Computed properties of Sr3Co2RhIr3Ge6 (F222)

Sr3Co2RhIr3Ge6 was built from SrRhIrGe2 (I-4m2) by replacing 66.7% of the Rh by Co in an ordered pattern.

How was it computed?
r2SCAN: meta-GGA DFT (VASP), gave the structure
PBEsol: plane-wave DFT (GPAW), relaxed for itself
MACE-MPA-0: machine-learned potential, relaxed for itself

Computing times, on virtual CPUs of a shared Intel Xeon server
Method | k-points | One run
r2SCAN (VASP) | 6×6×6 | not given
PBEsol (GPAW) | 6×6×6 | 7.2 min on 8 CPUs
MS-PBEl (VASP) | 6×6×6 | not given
MACE-MPA-0 | n/a | under 1 s on 1 CPU
One run is the wall time to compute the 15-atom cell from scratch, at fixed geometry with those k-points, plus any analysis of its bands, orbitals and charges, which differs between methods.

The properties listed below are for a state with no moment on Co. The density of states is a broadened average over interpolated bands, and can be 20% or more from the value at the Fermi level itself.

What does the calculation predict?
Property | Method and value
Formation energy (eV/atom) | r2SCAN gives −0.638, PBEsol gives −0.607, MACE-MPA-0 gives −0.607
Volume per atom (Å³) | r2SCAN gives 18.60, PBEsol gives 18.16, MACE-MPA-0 gives 19.18
Bulk modulus (GPa) | MACE-MPA-0 gives 76
Density of states within 0.4 eV of E_F (states/eV per atom) | r2SCAN gives 0.35, PBEsol gives 0.41

It has no band gap in r2SCAN.

What is known of its stability?
At 0 K, MACE-MPA-0 finds no imaginary vibration in a supercell of 60 atoms.

Where are the atoms?
The crystal is orthorhombic (F222). Its primitive cell in extended XYZ format, in Å:
15
Lattice="0 0 -5.8497 0 5.4348 2.9249 8.7736 0 -2.9249" pbc="T T T"
Ge 5.849 1.447 -2.925
Ge 8.716 1.468 -5.894
Ge 2.982 1.468 -5.805
Ge 8.716 3.967 -2.88
Ge 2.982 3.967 -2.969
Ge 5.849 3.988 0
Sr 0.007 0 -5.85
Sr 2.918 0 -2.925
Sr 5.849 0 -5.85
Co 7.276 2.717 -1.462
Co 4.422 2.717 -4.387
Rh 1.462 2.717 -1.462
Ir 7.286 2.717 -4.387
Ir 1.462 2.717 -4.387
Ir 4.412 2.717 -1.462